Relaxed structures: HfSnSe2Te2

In HfSnSe2Te2, every Sn atom was replaced by Ti, Nb or Pt. Each began in the structure of HfSnSe2Te2, and the atoms and the lattice relaxed within its symmetry.

HfSnSe2Te2 (C2/m), relaxed in rev-vdW-DF2 (VASP):
{"group": "C2/m", "cell": {"a": 14.385, "b": 3.853, "c": 7.179, "beta": 119.92}, "sites": [["Hf", "2d", 0, 0.5, 0.5], ["Se", "4i", 0.1187, 0, 0.776], ["Sn", "2a", 0, 0, 0], ["Te", "4i", 0.1495, 0.5, 0.3316]]}

HfTiSe2Te2 (C2/m), held on the lattice of HfSnSe2Te2, relaxed in rev-vdW-DF2 (VASP):
{"group": "C2/m", "cell": {"a": 14.385, "b": 3.853, "c": 7.179, "beta": 119.92}, "sites": [["Hf", "2d", 0, 0.5, 0.5], ["Se", "4i", 0.1123, 0, 0.7909], ["Te", "4i", 0.1356, 0.5, 0.2956], ["Ti", "2a", 0, 0, 0]]}
